Relaxed structures: InGaBAs3

In InGaBAs3, one Ga atom in 4 (site 2 of 2) was replaced by Fe, Zn or Cd. All runs used one cell of 24 atoms, in which the atoms and the lattice relaxed.

InGaBAs3 (P1), relaxed in r2SCAN (our DFT code):
24
Lattice="0.0009 7.7412 0.0012 2.37 3.8699 -6.4314 -7.8775 -1.9371 -6.2853" pbc="T T T"
B -5.418 5.803 -12.628
B -5.418 9.674 -12.627
B -3.358 5.804 -9.71
B -3.358 9.675 -9.709
Ga -6.662 3.868 -9.459
Ga -6.662 7.738 -9.458
As -1.339 5.805 -9.054
As -1.339 9.676 -9.053
As -4.248 3.866 -8.958
As -4.247 7.737 -8.958
In -0.955 5.805 -6.517
In -0.955 9.676 -6.517
In -4.479 0.001 -6.349
In -4.479 3.871 -6.348
As 1.486 5.803 -5.702
As 1.486 9.674 -5.702
As -5.883 1.936 -5.377
As -2.109 3.87 -5.392
As -5.882 5.806 -5.376
As -2.108 7.74 -5.392
Ga -2.286 0 -3.035
Ga -2.286 3.871 -3.035
As 0.049 3.87 -2.08
As 0.049 7.74 -2.08

InGaBAs3 (P1), relaxed in PBEsol (our DFT code):
24
Lattice="0.0011 7.6905 0.0019 2.365 3.844 -6.4118 -7.851 -1.9252 -6.263" pbc="T T T"
B -5.403 5.763 -12.581
B -5.403 9.609 -12.58
B -3.358 5.765 -9.678
B -3.357 9.61 -9.677
Ga -6.649 -0.004 -9.432
Ga -6.649 3.841 -9.431
As -1.35 5.766 -9.041
As -1.35 9.611 -9.04
As -4.229 3.84 -8.936
As -4.229 7.685 -8.935
In -0.939 5.767 -6.515
In -0.938 9.612 -6.514
In -4.452 0.001 -6.329
In -4.451 3.846 -6.328
As 1.495 5.764 -5.691
As 1.495 9.609 -5.69
As -5.869 1.923 -5.354
As -2.088 3.844 -5.364
As -5.868 5.769 -5.353
As -2.088 7.689 -5.363
Ga -2.27 0 -3.005
Ga -2.27 3.846 -3.004
As 0.05 3.844 -2.055
As 0.05 7.689 -2.054

InGaBAs3 (P1), relaxed in SG4 (VASP):
24
Lattice="0.001 7.6679 0.002 2.361 3.8326 -6.4038 -7.837 -1.9196 -6.2551" pbc="T T T"
B -5.396 5.746 -12.561
B -5.396 9.58 -12.56
B -3.365 5.747 -9.667
B -3.365 9.581 -9.666
Ga -6.644 -0.005 -9.421
Ga -6.644 3.829 -9.42
As -1.358 5.749 -9.046
As -1.358 9.583 -9.045
As -4.223 3.828 -8.926
As -4.223 7.662 -8.925
In -0.932 5.749 -6.523
In -0.931 9.583 -6.522
In -4.433 3.837 -6.316
In -4.432 7.671 -6.315
As 1.497 5.746 -5.684
As 1.497 9.58 -5.683
As -5.86 1.919 -5.347
As -2.07 3.832 -5.35
As -5.859 5.753 -5.346
As -2.07 7.666 -5.349
Ga -2.264 0 -2.99
Ga -2.263 3.834 -2.989
As 0.048 3.832 -2.043
As 0.049 7.666 -2.042

InGaBAs3 (P1), relaxed in PBE0 (our DFT code):
24
Lattice="-0.0003 7.705 -0.0003 2.3712 3.8526 -6.4289 -7.8776 -1.9258 -6.2796" pbc="T T T"
B -5.42 5.779 -12.619
B -5.42 9.631 -12.619
B -3.359 5.779 -9.7
B -3.359 9.632 -9.701
Ga -6.659 3.853 -9.458
Ga -6.659 7.705 -9.458
As -4.241 3.854 -8.953
As -1.342 5.779 -9.045
As -4.242 7.706 -8.953
As -1.342 9.632 -9.045
In -0.957 5.779 -6.517
In -0.957 9.632 -6.517
In -4.48 0.001 -6.345
In -4.48 3.853 -6.345
As 1.488 5.779 -5.71
As 1.488 9.631 -5.711
As -5.884 1.927 -5.369
As -2.113 3.853 -5.391
As -5.884 5.779 -5.369
As -2.113 7.705 -5.391
Ga -2.283 0 -3.032
Ga -2.283 3.853 -3.032
As 0.05 3.852 -2.074
As 0.05 7.705 -2.074

InGaBAs3 (P1), relaxed in HSE06 (our DFT code):
24
Lattice="-0.0001 7.7134 -0.0001 2.3734 3.8567 -6.4325 -7.8824 -1.9281 -6.2825" pbc="T T T"
B -5.421 5.785 -12.626
B -5.421 9.642 -12.626
B -3.361 5.785 -9.706
B -3.361 9.642 -9.706
Ga -6.663 3.857 -9.462
Ga -6.663 7.714 -9.462
As -1.344 5.785 -9.051
As -1.344 9.642 -9.051
As -4.243 3.857 -8.959
As -4.243 7.714 -8.959
In -0.956 5.785 -6.52
In -0.956 9.642 -6.521
In -4.482 0 -6.348
In -4.482 3.857 -6.348
As 1.491 5.785 -5.714
As 1.491 9.642 -5.714
As -5.888 1.929 -5.371
As -2.112 3.857 -5.394
As -5.888 5.785 -5.371
As -2.113 7.714 -5.394
Ga -2.286 0 -3.033
Ga -2.286 3.857 -3.033
As 0.05 3.857 -2.073
As 0.05 7.713 -2.073

Fe substituting for Ga (site 2 of 2) in InGaBAs3 (P1), 1 in 4, spin-polarized, relaxed in r2SCAN (our DFT code):
24
Lattice="0.0007 7.6337 -0.0032 2.3195 3.8197 -6.3701 -7.9725 -1.9065 -6.3195" pbc="T T T"
B -5.543 5.732 -12.587
B -5.575 9.546 -12.601
B -3.471 5.715 -9.678
B -3.481 9.56 -9.703
Ga -6.793 0.037 -9.429
Ga -6.791 3.788 -9.431
As -1.444 5.78 -9.089
As -1.448 9.503 -9.121
As -4.366 7.635 -8.959
As -4.37 3.82 -8.944
In -0.97 9.551 -6.568
In -0.979 5.706 -6.54
In -4.535 7.642 -6.369
In -4.503 3.813 -6.347
As 1.439 5.72 -5.626
As 1.437 9.551 -5.628
As -5.968 1.912 -5.388
As -5.977 5.726 -5.424
As -2.166 7.639 -5.411
As -2.179 3.807 -5.269
Ga -2.323 0.01 -3.046
Fe -2.309 3.823 -2.933
As 0.014 7.634 -2.072
As -0.019 3.819 -2.032

Fe substituting for Ga (site 2 of 2) in InGaBAs3 (P1), 1 in 4, spin-polarized, relaxed in PBEsol (our DFT code):
24
Lattice="0.0021 7.4895 0.0034 2.3253 3.7425 -6.3472 -7.9458 -1.8775 -6.2856" pbc="T T T"
B -5.529 5.615 -12.534
B -5.536 9.352 -12.536
B -3.478 1.873 -9.661
B -3.476 5.603 -9.647
Ga -6.788 0.042 -9.388
Ga -6.766 3.694 -9.378
As -1.453 5.707 -9.099
As -1.448 9.26 -9.115
As -4.338 3.735 -8.903
As -4.355 7.483 -8.919
In -0.943 5.581 -6.565
In -0.945 9.388 -6.58
In -4.412 3.737 -6.305
In -4.465 7.494 -6.328
As 1.457 5.606 -5.601
As 1.448 9.368 -5.605
As -5.959 1.877 -5.371
As -5.953 5.609 -5.387
As -2.112 7.488 -5.351
As -2.123 3.736 -5.144
Ga -2.312 0.001 -2.989
Fe -2.318 3.74 -2.89
As -0.087 3.751 -2.022
As 0.016 7.487 -2.036

Zn substituting for Ga (site 2 of 2) in InGaBAs3 (P1), 1 in 4, relaxed in r2SCAN (our DFT code):
24
Lattice="0.0007 7.5703 0.0013 2.3892 3.7843 -6.4513 -7.9391 -1.8942 -6.3039" pbc="T T T"
B -5.445 5.675 -12.662
B -5.477 9.46 -12.671
B -3.397 1.905 -9.736
B -3.38 5.662 -9.72
Ga -6.718 0.01 -9.477
Ga -6.717 3.771 -9.474
As -1.364 5.714 -9.122
As -1.373 9.423 -9.14
As -4.308 3.789 -8.984
As -4.298 7.56 -8.987
In -0.952 5.635 -6.606
In -0.956 9.504 -6.62
In -4.446 3.783 -6.369
In -4.478 7.572 -6.377
As 1.481 5.675 -5.713
As 1.478 9.461 -5.716
As -5.944 1.897 -5.362
As -5.959 5.672 -5.388
As -2.11 7.572 -5.415
As -2.125 3.781 -5.327
Ga -2.328 0.001 -3.052
Zn -2.21 3.784 -2.961
As 0.063 3.785 -2.055
As 0.019 7.569 -2.09

Zn substituting for Ga (site 2 of 2) in InGaBAs3 (P1), 1 in 4, relaxed in PBEsol (our DFT code):
24
Lattice="-0.0021 7.503 0.009 2.3838 3.7432 -6.4175 -7.9225 -1.8809 -6.2756" pbc="T T T"
B -5.441 5.614 -12.586
B -5.472 9.366 -12.597
B -3.413 1.879 -9.687
B -3.394 5.61 -9.666
Ga -6.714 0 -9.432
Ga -6.711 3.734 -9.422
As -1.381 5.662 -9.11
As -1.394 9.317 -9.132
As -4.299 3.749 -8.939
As -4.296 7.486 -8.938
In -0.941 5.566 -6.602
In -0.945 9.426 -6.622
In -4.417 3.749 -6.326
In -4.449 7.504 -6.327
As 1.482 5.616 -5.682
As 1.476 9.369 -5.683
As -5.957 5.619 -5.353
As -2.076 7.497 -5.382
As -5.941 1.879 -5.329
As -2.101 3.732 -5.271
Ga -2.324 -0.001 -3.028
Zn -2.195 3.75 -2.906
As 0.004 7.499 -2.054
As 0.059 3.749 -2.021

Zn substituting for Ga (site 2 of 2) in InGaBAs3 (P1), 1 in 4, relaxed in HSE06 (our DFT code):
24
Lattice="0.0009 7.5831 -0.0072 2.3759 3.7981 -6.4342 -7.9516 -1.8907 -6.3021" pbc="T T T"
B -5.504 9.491 -12.66
B -5.471 5.698 -12.641
B -3.416 1.917 -9.721
B -3.397 5.682 -9.706
Ga -6.731 0.017 -9.47
Ga -6.731 3.789 -9.473
As -1.384 5.736 -9.112
As -1.395 9.452 -9.136
As -4.316 3.807 -8.979
As -4.306 7.584 -8.987
In -0.97 5.651 -6.596
In -0.971 9.523 -6.614
In -4.473 3.793 -6.369
In -4.497 7.589 -6.378
As 1.469 5.694 -5.713
As 1.468 9.486 -5.719
As -5.957 1.904 -5.361
As -5.973 5.688 -5.394
As -2.132 7.593 -5.417
As -2.155 3.796 -5.329
Ga -2.335 0.003 -3.036
Zn -2.203 3.792 -2.944
As 0.018 7.585 -2.087
As 0.078 3.794 -2.044

Cd substituting for Ga (site 2 of 2) in InGaBAs3 (P1), 1 in 4, relaxed in r2SCAN (our DFT code):
24
Lattice="-0.0042 7.6334 0.0111 2.3838 3.8059 -6.4468 -8.043 -1.9132 -6.349" pbc="T T T"
B -5.518 5.708 -12.66
B -5.605 9.525 -12.708
B -3.515 1.93 -9.775
B -3.462 5.692 -9.724
Ga -6.805 3.833 -9.515
Ga -6.789 7.598 -9.507
As -1.507 9.536 -9.161
As -1.467 5.688 -9.121
As -4.413 3.831 -9.012
As -4.376 7.598 -9.005
In -0.985 5.685 -6.603
In -1 9.57 -6.637
In -4.576 0 -6.399
In -4.572 3.818 -6.394
As 1.466 5.715 -5.715
As 1.458 9.527 -5.713
As -2.182 7.628 -5.459
As -6.015 1.907 -5.363
As -2.213 3.798 -5.434
As -6.071 5.724 -5.431
Ga -2.388 -0.008 -3.102
Cd -2.126 3.815 -2.892
As -0.028 7.629 -2.096
As 0.256 3.81 -1.994

Cd substituting for Ga (site 2 of 2) in InGaBAs3 (P1), 1 in 4, relaxed in PBEsol (our DFT code):
24
Lattice="-0.003 7.5421 0.0075 2.3875 3.7638 -6.4179 -8.0347 -1.8886 -6.3108" pbc="T T T"
B -5.599 1.876 -12.65
B -5.513 5.647 -12.583
B -3.539 1.909 -9.718
B -3.476 5.635 -9.661
Ga -6.798 3.803 -9.459
Ga -6.791 7.501 -9.458
As -1.512 9.402 -9.215
As -1.48 5.645 -9.102
As -4.404 3.792 -8.956
As -4.378 7.515 -8.956
In -0.969 9.468 -6.697
In -0.979 5.598 -6.593
In -4.543 0.005 -6.347
In -4.531 3.777 -6.339
As 1.472 5.652 -5.69
As 1.463 9.413 -5.697
As -2.173 3.721 -5.37
As -6.083 5.659 -5.393
As -2.14 7.558 -5.442
As -6.021 1.892 -5.316
Ga -2.391 0.004 -3.083
Cd -2.097 3.756 -2.832
As -0.049 7.54 -2.072
As 0.272 3.768 -1.96

Cd substituting for Ga (site 2 of 2) in InGaBAs3 (P1), 1 in 4, relaxed in SG4 (VASP):
24
Lattice="0.0027 7.4563 -0.0113 2.3999 3.7386 -6.4064 -8.0462 -1.8575 -6.2774" pbc="T T T"
B -5.613 1.89 -12.62
B -5.505 5.616 -12.526
B -3.56 1.92 -9.693
B -3.487 5.6 -9.611
Ga -6.789 3.794 -9.43
Ga -6.805 7.435 -9.442
As -4.402 3.776 -8.903
As -1.54 5.615 -8.907
As -4.39 7.465 -8.942
In -0.843 9.365 -6.966
In -1.061 5.508 -6.387
In -4.5 3.753 -6.282
In -4.513 7.485 -6.323
As 1.47 5.61 -5.686
As 1.479 9.326 -5.71
As -6.111 5.624 -5.395
As -2.1 7.648 -5.441
As -6.027 1.884 -5.269
As -2.136 3.451 -5.34
Ga -2.428 0.097 -3.06
As -3.871 5.549 -3.099
Cd -2.071 3.62 -2.775
As -0.072 7.469 -2.092
As 0.309 3.747 -1.94

Cd substituting for Ga (site 2 of 2) in InGaBAs3 (P1), 1 in 4, relaxed in HSE06 (our DFT code):
24
Lattice="-0.0011 7.6791 0.0026 2.3541 3.8368 -6.4022 -8.0586 -1.9209 -6.3433" pbc="T T T"
B -5.647 1.918 -12.663
B -5.57 5.751 -12.611
B -3.54 1.943 -9.734
B -3.49 5.735 -9.687
Ga -6.826 3.86 -9.494
Ga -6.807 7.653 -9.485
As -1.489 5.74 -9.094
As -1.529 9.61 -9.119
As -4.427 3.861 -8.991
As -4.389 7.655 -8.982
In -1.012 5.731 -6.565
In -1.022 9.624 -6.58
In -4.613 -0.001 -6.378
In -4.634 3.837 -6.389
As 1.443 5.757 -5.689
As 1.443 9.595 -5.687
As -6.029 1.914 -5.367
As -2.272 3.837 -5.44
As -6.078 5.761 -5.435
As -2.217 7.676 -5.447
Ga -2.39 -0.005 -3.068
Cd -2.135 3.847 -2.885
As -0.017 7.678 -2.084
As 0.251 3.837 -1.988
